Relaxed structures: MnSnNP

A uniaxial stress strained MnSnNP along [1-100]. Positive strain is tensile. Indices refer to the conventional cell of the ordered crystal (P3m1). The atoms and the rest of the lattice relaxed, so that the only stress is the imposed one.

MnSnNP (P3m1), -1% uniaxial strain along [1-100], spin-polarized, relaxed in PBEsol (VASP):
{"group": "Cm", "cell": {"a": 5.695, "b": 3.332, "c": 6.732, "beta": 90.14}, "sites": [["Mn", "2a", 0.1653, 0.5, 0.049], ["N", "2a", 0.1662, 0.5, 0.3303], ["P", "2a", 0.0002, 0, 0.8898], ["Sn", "2a", 0.0016, 0, 0.4809]]}

MnSnNP (P3m1), -0.5% uniaxial strain along [1-100], spin-polarized, relaxed in PBEsol (VASP):
{"group": "Cm", "cell": {"a": 5.723, "b": 3.327, "c": 6.727, "beta": 90.07}, "sites": [["Mn", "2a", 0.166, 0.5, 0.0489], ["N", "2a", 0.1665, 0.5, 0.3304], ["P", "2a", 0.0001, 0, 0.89], ["Sn", "2a", 0.0008, 0, 0.4807]]}

MnSnNP (P3m1), +0.5% uniaxial strain along [1-100], spin-polarized, relaxed in PBEsol (VASP):
{"group": "Cm", "cell": {"a": 5.781, "b": 3.316, "c": 6.716, "beta": 90.06}, "sites": [["Mn", "2a", 0.3327, 0, 0.0487], ["N", "2a", 0.3331, 0, 0.3306], ["P", "2a", 0.0002, 0, 0.8903], ["Sn", "2a", 0.0007, 0, 0.4803]]}

MnSnNP (P3m1), +1% uniaxial strain along [1-100], spin-polarized, relaxed in PBEsol (VASP):
{"group": "Cm", "cell": {"a": 5.81, "b": 3.312, "c": 6.709, "beta": 90.1}, "sites": [["Mn", "2a", 0.3323, 0, 0.0486], ["N", "2a", 0.3329, 0, 0.3307], ["P", "2a", 0.0004, 0, 0.8906], ["Sn", "2a", 0.0012, 0, 0.4801]]}

MnSnNP (P3m1), +1% uniaxial strain along [1-100], other dimensions held, spin-polarized, relaxed in PBEsol (VASP):
{"group": "Cm", "cell": {"a": 5.81, "b": 3.321, "c": 6.722, "beta": 90.0}, "sites": [["Mn", "2a", 0.3326, 0, 0.9512], ["N", "2a", 0.3328, 0, 0.6696], ["P", "2a", 0.0007, 0, 0.1088], ["Sn", "2a", 0.0006, 0, 0.5204]]}
